Relaxed structures: Pb2SnS2Te

One point defect at a time was put into Pb2SnS2Te: Te-on-S antisite; Sn-on-Pb antisite. The perfect cell has 24 atoms. Its lattice was held, and the atoms relaxed.

Pb2SnS2Te (P-3m1), relaxed in LAK (VASP):
{"group": "P-3m1", "cell": {"a": 4.41, "c": 10.822}, "sites": [["Pb", "2d", "1/3", "2/3", 0.3087], ["S", "2d", "1/3", "2/3", 0.8492], ["Sn", "1a", 0, 0, 0], ["Te", "1b", 0, 0, 0.5]]}

A neutral Te-on-S antisite in Pb2SnS2Te (P-3m1), 24-atom cell, relaxed in HSE06 (VASP):
{"group": "P3m1", "cell": {"a": 8.618, "c": 10.557}, "sites": [["Pb", "1a", 0, 0, 0.6947], ["Pb", "1b", "1/3", "2/3", 0.3106], ["Pb", "3d", 0.3416, 0.1708, 0.3193], ["Pb", "3d", 0.5025, 0.0049, 0.6953], ["S", "1b", "1/3", "2/3", 0.8416], ["S", "3d", 0.0242, 0.5121, 0.1443], ["S", "3d", 0.3548, 0.1774, 0.845], ["Sn", "1c", "2/3", "1/3", 0.9874], ["Sn", "3d", 0.1804, 0.3609, 0.0004], ["Te", "1a", 0, 0, 0.1484], ["Te", "1c", "2/3", "1/3", 0.5096], ["Te", "3d", 0.1623, 0.3246, 0.4983]]}

A neutral Te-on-S antisite in Pb2SnS2Te (P-3m1), 24-atom cell, relaxed in PBEsol (VASP):
{"group": "P3m1", "cell": {"a": 8.525, "c": 10.427}, "sites": [["Pb", "1a", 0, 0, 0.696], ["Pb", "1b", "1/3", "2/3", 0.3081], ["Pb", "3d", 0.0004, 0.5002, 0.6936], ["Pb", "3d", 0.3499, 0.175, 0.3142], ["S", "1b", "1/3", "2/3", 0.8451], ["S", "3d", 0.0112, 0.5056, 0.1448], ["S", "3d", 0.3418, 0.1709, 0.8504], ["Sn", "1c", "2/3", "1/3", 0.9952], ["Sn", "3d", 0.1755, 0.3511, 0.9941], ["Te", "1a", 0, 0, 0.1521], ["Te", "1c", "2/3", "1/3", 0.5153], ["Te", "3d", 0.1642, 0.3283, 0.4989]]}

A neutral Te-on-S antisite in Pb2SnS2Te (P-3m1), 24-atom cell, relaxed in r2SCAN (VASP):
{"group": "P3m1", "cell": {"a": 8.64, "c": 10.56}, "sites": [["Pb", "1a", 0, 0, 0.6964], ["Pb", "1b", "1/3", "2/3", 0.3116], ["Pb", "3d", 0.3432, 0.1716, 0.318], ["Pb", "3d", 0.5019, 0.0037, 0.6951], ["S", "1b", "1/3", "2/3", 0.8433], ["S", "3d", 0.0258, 0.5129, 0.1436], ["S", "3d", 0.3565, 0.1783, 0.8457], ["Sn", "1c", "2/3", "1/3", 0.9875], ["Sn", "3d", 0.1804, 0.3607, 0.9999], ["Te", "1a", 0, 0, 0.1483], ["Te", "1c", "2/3", "1/3", 0.5107], ["Te", "3d", 0.1619, 0.3238, 0.4984]]}

A neutral Te-on-S antisite in Pb2SnS2Te (P-3m1), 24-atom cell, relaxed in LAK (VASP):
{"group": "P3m1", "cell": {"a": 8.819, "c": 10.822}, "sites": [["Pb", "1a", 0, 0, 0.6905], ["Pb", "1b", "1/3", "2/3", 0.3127], ["Pb", "3d", 0.337, 0.1685, 0.3223], ["Pb", "3d", 0.5036, 0.0073, 0.6965], ["S", "1b", "1/3", "2/3", 0.8466], ["S", "3d", 0.0384, 0.5192, 0.1438], ["S", "3d", 0.3684, 0.1842, 0.8389], ["Sn", "1c", "2/3", "1/3", 0.977], ["Sn", "3d", 0.1846, 0.3692, 0.0065], ["Te", "1a", 0, 0, 0.1488], ["Te", "1c", "2/3", "1/3", 0.5082], ["Te", "3d", 0.1602, 0.3204, 0.4974]]}

A neutral Sn-on-Pb antisite in Pb2SnS2Te (P-3m1), 24-atom cell, relaxed in HSE06 (VASP):
{"group": "P3m1", "cell": {"a": 8.618, "c": 10.557}, "sites": [["Pb", "1b", "1/3", "2/3", 0.3207], ["Pb", "3d", 0.0098, 0.5049, 0.691], ["Pb", "3d", 0.3431, 0.1716, 0.3092], ["S", "1a", 0, 0, 0.1422], ["S", "1b", "1/3", "2/3", 0.8373], ["S", "3d", 0.2999, 0.1499, 0.8472], ["S", "3d", 0.5133, 0.0265, 0.1507], ["Sn", "1a", 0, 0, 0.6992], ["Sn", "1c", "2/3", "1/3", 0.0142], ["Sn", "3d", 0.1569, 0.3137, 0.9963], ["Te", "1c", "2/3", "1/3", 0.498], ["Te", "3d", 0.169, 0.3379, 0.5017]]}

A neutral Sn-on-Pb antisite in Pb2SnS2Te (P-3m1), 24-atom cell, relaxed in PBEsol (VASP):
{"group": "P3m1", "cell": {"a": 8.525, "c": 10.427}, "sites": [["Pb", "1b", "1/3", "2/3", 0.3186], ["Pb", "3d", 0.0012, 0.5006, 0.6952], ["Pb", "3d", 0.3349, 0.1674, 0.3087], ["S", "1a", 0, 0, 0.1448], ["S", "1b", "1/3", "2/3", 0.8466], ["S", "3d", 0.3133, 0.1567, 0.8453], ["S", "3d", 0.5064, 0.0127, 0.1441], ["Sn", "1a", 0, 0, 0.7008], ["Sn", "1c", "2/3", "1/3", 0.0053], ["Sn", "3d", 0.1644, 0.3288, 0.0008], ["Te", "1c", "2/3", "1/3", 0.4983], ["Te", "3d", 0.1663, 0.3326, 0.501]]}

A neutral Sn-on-Pb antisite in Pb2SnS2Te (P-3m1), 24-atom cell, relaxed in r2SCAN (VASP):
{"group": "P3m1", "cell": {"a": 8.64, "c": 10.56}, "sites": [["Pb", "1b", "1/3", "2/3", 0.3195], ["Pb", "3d", 0.0075, 0.5037, 0.6926], ["Pb", "3d", 0.341, 0.1705, 0.3093], ["S", "1a", 0, 0, 0.1419], ["S", "1b", "1/3", "2/3", 0.8387], ["S", "3d", 0.2988, 0.1494, 0.847], ["S", "3d", 0.5134, 0.0269, 0.1489], ["Sn", "1a", 0, 0, 0.6993], ["Sn", "1c", "2/3", "1/3", 0.0128], ["Sn", "3d", 0.1579, 0.3157, 0.9972], ["Te", "1c", "2/3", "1/3", 0.4979], ["Te", "3d", 0.1691, 0.3381, 0.5016]]}

A neutral Sn-on-Pb antisite in Pb2SnS2Te (P-3m1), 24-atom cell, relaxed in LAK (VASP):
{"group": "P3m1", "cell": {"a": 8.819, "c": 10.822}, "sites": [["Pb", "1b", "1/3", "2/3", 0.3231], ["Pb", "3d", 0.0163, 0.5081, 0.6875], ["Pb", "3d", 0.3488, 0.1744, 0.3098], ["S", "1a", 0, 0, 0.1339], ["S", "1b", "1/3", "2/3", 0.8243], ["S", "3d", 0.2873, 0.1437, 0.8494], ["S", "3d", 0.5192, 0.0383, 0.157], ["Sn", "1a", 0, 0, 0.7021], ["Sn", "1c", "2/3", "1/3", 0.0227], ["Sn", "3d", 0.1509, 0.3017, 0.9935], ["Te", "1c", "2/3", "1/3", 0.4943], ["Te", "3d", 0.1709, 0.3418, 0.5026]]}
